Relaxed structures: Zr2TiCu3

In Zr2TiCu3, every Ti atom was replaced by V, Hf or Ta. Each began in the structure of Zr2TiCu3, and the atoms and the lattice relaxed within its symmetry.

Zr2TiCu3 (P4/mmm), spin-polarized, relaxed in r2SCAN+rVV10:
{"group": "P4/mmm", "cell": {"a": 3.181, "c": 9.593}, "sites": [["Cu", "1d", 0.5, 0.5, 0.5], ["Cu", "2h", 0.5, 0.5, 0.1437], ["Ti", "1a", 0, 0, 0], ["Zr", "2g", 0, 0, 0.3254]]}

Zr2TiCu3 (P4/mmm), spin-polarized, relaxed in HSEsol:
{"group": "P4/mmm", "cell": {"a": 3.181, "c": 9.544}, "sites": [["Cu", "1d", 0.5, 0.5, 0.5], ["Cu", "2h", 0.5, 0.5, 0.1484], ["Ti", "1a", 0, 0, 0], ["Zr", "2g", 0, 0, 0.3247]]}

Zr2VCu3 (P4/mmm), unstable to distortion according to a learned potential, relaxed in PBEsol:
{"group": "P4/mmm", "cell": {"a": 3.029, "c": 9.956}, "sites": [["Cu", "1d", 0.5, 0.5, 0.5], ["Cu", "2h", 0.5, 0.5, 0.1313], ["V", "1a", 0, 0, 0], ["Zr", "2g", 0, 0, 0.318]]}

Zr2VCu3 (P4/mmm), unstable to distortion according to a learned potential, relaxed in r2SCAN+rVV10 (doubtful: the cells may be in different spin or electronic states, so their differences needn't come from the stated change):
{"group": "P4/mmm", "cell": {"a": 3.043, "c": 9.994}, "sites": [["Cu", "1d", 0.5, 0.5, 0.5], ["Cu", "2h", 0.5, 0.5, 0.1311], ["V", "1a", 0, 0, 0], ["Zr", "2g", 0, 0, 0.3176]]}

Zr2HfCu3 (P4/mmm), relaxed in PBEsol:
{"group": "P4/mmm", "cell": {"a": 3.216, "c": 9.643}, "sites": [["Cu", "1d", 0.5, 0.5, 0.5], ["Cu", "2h", 0.5, 0.5, 0.1568], ["Hf", "1a", 0, 0, 0], ["Zr", "2g", 0, 0, 0.332]]}

Zr2HfCu3 (P4/mmm), relaxed in r2SCAN+rVV10 (doubtful: the cells may be in different spin or electronic states, so their differences needn't come from the stated change):
{"group": "P4/mmm", "cell": {"a": 3.235, "c": 9.677}, "sites": [["Cu", "1d", 0.5, 0.5, 0.5], ["Cu", "2h", 0.5, 0.5, 0.1538], ["Hf", "1a", 0, 0, 0], ["Zr", "2g", 0, 0, 0.3316]]}

Zr2HfCu3 (P4/mmm), relaxed in HSE06 (doubtful: the cells may be in different spin or electronic states, so their differences needn't come from the stated change):
{"group": "P4/mmm", "cell": {"a": 3.281, "c": 9.651}, "sites": [["Cu", "1d", 0.5, 0.5, 0.5], ["Cu", "2h", 0.5, 0.5, 0.1563], ["Hf", "1a", 0, 0, 0], ["Zr", "2g", 0, 0, 0.3326]]}

Zr2HfCu3 (P4/mmm), relaxed in HSEsol (doubtful: the cells may be in different spin or electronic states, so their differences needn't come from the stated change):
{"group": "P4/mmm", "cell": {"a": 3.25, "c": 9.543}, "sites": [["Cu", "1d", 0.5, 0.5, 0.5], ["Cu", "2h", 0.5, 0.5, 0.1558], ["Hf", "1a", 0, 0, 0], ["Zr", "2g", 0, 0, 0.3323]]}

Zr2TaCu3 (P4/mmm), unstable to distortion according to a learned potential, relaxed in PBEsol:
{"group": "P4/mmm", "cell": {"a": 3.161, "c": 9.624}, "sites": [["Cu", "1d", 0.5, 0.5, 0.5], ["Cu", "2h", 0.5, 0.5, 0.1472], ["Ta", "1a", 0, 0, 0], ["Zr", "2g", 0, 0, 0.3255]]}

Zr2TaCu3 (P4/mmm), unstable to distortion according to a learned potential, relaxed in r2SCAN+rVV10 (doubtful: the cells may be in different spin or electronic states, so their differences needn't come from the stated change):
{"group": "P4/mmm", "cell": {"a": 3.173, "c": 9.672}, "sites": [["Cu", "1d", 0.5, 0.5, 0.5], ["Cu", "2h", 0.5, 0.5, 0.1463], ["Ta", "1a", 0, 0, 0], ["Zr", "2g", 0, 0, 0.3253]]}

Zr2TaCu3 (P4/mmm), unstable to distortion according to a learned potential, relaxed in HSE06 (doubtful: the cells may be in different spin or electronic states, so their differences needn't come from the stated change):
{"group": "P4/mmm", "cell": {"a": 3.202, "c": 9.689}, "sites": [["Cu", "1d", 0.5, 0.5, 0.5], ["Cu", "2h", 0.5, 0.5, 0.1482], ["Ta", "1a", 0, 0, 0], ["Zr", "2g", 0, 0, 0.3239]]}

Zr2TaCu3 (P4/mmm), unstable to distortion according to a learned potential, relaxed in HSEsol (doubtful: the cells may be in different spin or electronic states, so their differences needn't come from the stated change):
{"group": "P4/mmm", "cell": {"a": 3.172, "c": 9.601}, "sites": [["Cu", "1d", 0.5, 0.5, 0.5], ["Cu", "2h", 0.5, 0.5, 0.148], ["Ta", "1a", 0, 0, 0], ["Zr", "2g", 0, 0, 0.3241]]}
